Relaxed structures: InGaAl2N4

One point defect at a time was put into InGaAl2N4: N-on-Al antisite; In vacancy. The perfect cell has 32 atoms. Its lattice was held, and the atoms relaxed.

A neutral N-on-Al antisite in InGaAl2N4 (P-42m), 32-atom cell, relaxed in PBE (VASP):
32
Lattice="-4.5985 -4.5929 4.5985 4.5985 -4.5929 -4.5985 4.5985 4.5929 4.5985" pbc="T T T"
In 2.311 -4.746 -2.157
N 3.535 -3.354 -1.098
N 5.724 -1.355 -1.14
N 1.146 -1.231 -1.011
N 0.975 -6.076 -0.878
N 1.677 -6.89 -0.008
Al 2.348 -2.297 -0.008
N 0.975 -7.704 0.863
N 1.146 -3.363 0.996
N 5.724 -3.238 1.125
N -1.066 -1.283 1.102
N 3.535 -1.239 1.083
In 2.311 0.153 2.142
In 2.297 -4.712 2.178
Al -0.116 -6.811 2.314
Al 4.483 -2.376 2.269
Al 0.109 -2.304 2.265
Al 4.707 2.304 2.319
In -2.301 -4.475 2.406
N -0.761 -3.481 3.347
N 1.169 -1.181 3.418
N 3.413 -3.357 3.484
N 3.532 1.282 3.482
Ga 4.462 -4.648 4.494
Ga 0.091 -4.603 4.582
Al 2.263 -2.297 4.591
Ga 0.091 0.01 4.6
Al 2.314 2.296 4.591
Ga 4.462 0.055 4.688
N 3.413 -1.237 5.698
N 1.169 -3.412 5.763
N -0.761 -1.112 5.835

A neutral In vacancy in InGaAl2N4 (P-42m), 32-atom cell, spin-polarized, relaxed in PBE (VASP):
{"group": "I-42m", "cell": {"a": 9.197, "c": 9.186}, "sites": [["Al", "16j", 0.0036, 0.2484, 0.2488], ["Ga", "8i", 0.2468, 0.2468, 0.0027], ["In", "2b", 0, 0, 0.5], ["In", "4c", 0, 0.5, 0], ["N", "8i", 0.1333, 0.1333, 0.3638], ["N", "8i", 0.1345, 0.1345, 0.8585], ["N", "16j", 0.1305, 0.3668, 0.6392]]}
